Relaxed structures: Fe3Ni4

The amount of Mo in Fe3Ni4 was varied, by putting it in place of one Fe atom (site 2 of 3) in cells of 28 and 14 atoms. In each cell the atoms and the lattice relaxed.

Mo substituting for Fe (site 2 of 3) in Fe3Ni4 (R3m), 8.33% Mo, spin-polarized, relaxed in PBE:
{"group": "R3m", "cell": {"a": 5.027, "c": 43.557}, "sites": [["Fe", "3a", 0, 0, 0.0719], ["Fe", "3a", 0, 0, 0.5007], ["Fe", "9b", 0.0009, 0.5005, 0.3557], ["Fe", "9b", 0.167, 0.3339, 0.8343], ["Fe", "9b", 0.1685, 0.337, 0.4064], ["Mo", "3a", 0, 0, 0.3561], ["Ni", "3a", 0, 0, 0.2145], ["Ni", "3a", 0, 0, 0.6422], ["Ni", "3a", 0, 0, 0.7871], ["Ni", "3a", 0, 0, 0.9275], ["Ni", "9b", 0.0005, 0.5003, 0.2143], ["Ni", "9b", 0.0007, 0.5003, 0.7865], ["Ni", "9b", 0.0027, 0.5014, 0.6415], ["Ni", "9b", 0.167, 0.3339, 0.2614]]}

Mo substituting for Fe (site 2 of 3) in Fe3Ni4 (R3m), 16.7% Mo, spin-polarized, relaxed in PBE:
14
Lattice="-1.2733 2.2054 0 1.2733 2.2054 0 0 -1.4703 -29.0726" pbc="T T T"
Fe 0 2.941 -29.028
Ni 0 1.47 -26.969
Fe 0 0 -24.927
Fe 0 2.941 -22.781
Ni 0 1.47 -20.767
Ni 0 0 -18.731
Ni 0 2.941 -16.7
Fe 0 1.47 -14.676
Ni 0 0 -12.615
Fe 0 2.941 -10.582
Mo 0 1.47 -8.243
Ni 0 0 -6.044
Ni 0 2.941 -4.008
Ni 0 1.47 -1.974
